CsScV2O7 (Pmc21)

The starting structure is that of CsNdNb2O7 (Pmc21), with Nb replaced by V, and Nd replaced by Sc.

Method
VASP relaxed the atoms and the lattice in PBE+U, with PBE PAW potentials (O, Sc_sv, V_pv, Cs_sv), a 520 eV cutoff, Gaussian smearing of 0.05 eV, U = 3.25 eV on V d and 2×5×4 k-points along the computed cell's own vectors. r2SCAN was run once at that geometry, with no U, from the same starting spins. The spins are collinear and spin–orbit coupling is left out, so no moment has an orbital part. An atom's moment is the part within a sphere round it, so the atoms' moments needn't add up to the cell's.

Computing times, on virtual CPUs of a shared server
Method | k-points | Work | Runs | Total CPU time
PBE+U (VASP) | 2×5×4 | 1 cell of 22 atoms, relaxed | 4 | 2.1 h
r2SCAN (VASP) | 2×5×4 | 1 cell of 22 atoms, fixed geometry | 1 | 72 min
A total includes any relaxation, mostly from another method's geometry, and further runs for band edges, spin states, other properties or references, whose cells and meshes can differ.

The PBE+U formation energy is against the pure elements, each relaxed by the same method but with no U on V. It includes the fitted corrections of Wang et al. (2021) that the Materials Project uses: −0.687 eV for each O and −1.700 eV for each V. In a test on known compounds, such values lay typically 0.05 eV per atom from measured enthalpies, and over 0.18 in one case of ten. It doesn't show whether the crystal is stable against other compounds.

Structure
The crystal is orthorhombic (Pmc21). Its 22-atom cell in JSON:
{"lattice_angstrom": [[10.7533, 0.0, 0.0], [0.0, 5.0874, 0.0], [0.0, 0.0, 5.3377]], "species": ["O", "O", "O", "O", "O", "O", "O", "O", "O", "O", "O", "O", "O", "O", "Sc", "Sc", "V", "V", "V", "V", "Cs", "Cs"], "fractional": [[0.8731, 0.0574, 0.0154], [0.0, 0.6337, 0.1759], [0.0, 0.3663, 0.6759], [0.6592, 0.8139, 0.2504], [0.8074, 0.5742, 0.9035], [0.6592, 0.1861, 0.7504], [0.8731, 0.9426, 0.5154], [0.8074, 0.4258, 0.4035], [0.1269, 0.0574, 0.0154], [0.1926, 0.4258, 0.4035], [0.3408, 0.8139, 0.2504], [0.1269, 0.9426, 0.5154], [0.1926, 0.5742, 0.9035], [0.3408, 0.1861, 0.7504], [0.0, 0.2444, 0.3052], [0.0, 0.7556, 0.8052], [0.1896, 0.7385, 0.255], [0.8104, 0.7385, 0.255], [0.8104, 0.2615, 0.755], [0.1896, 0.2615, 0.755], [0.5, 0.7295, 0.7597], [0.5, 0.2705, 0.2596]]}

Spin moments in μB, in the same order of atoms:
PBE+U: 0.00 0.00 0.00 0.00 0.00 0.00 0.00 0.00 0.00 0.00 0.00 0.00 0.00 0.00 0.00 0.00 0.00 0.00 0.00 0.00 0.00 0.00
r2SCAN: 0.00 0.00 0.00 0.00 0.00 0.00 0.00 0.00 0.00 0.00 0.00 0.00 0.00 0.00 0.00 0.00 0.00 0.00 0.00 0.00 0.00 0.00

Results
Net spin moment of the 22-atom cell: PBE+U gives 0.00 μB, r2SCAN gives 0.00 μB
Formation energy: PBE+U gives −2.699 eV/atom
Volume: PBE+U gives 13.27 Å³ per atom

In PBE+U the state given has no atom with a moment of 0.1 μB or more, and a gap at the computed k-points. Its spins started with sizes of 3 μB on V. The crystal was first relaxed from a start with parallel spins, and two other patterns of signs were then tried at that geometry. Both ended with much the same moments as the first. An order that wasn't tried may lie lower. The relaxation kept the symmetry of the atoms and their starting spins. Any distortions of under 0.02 Å were then averaged out.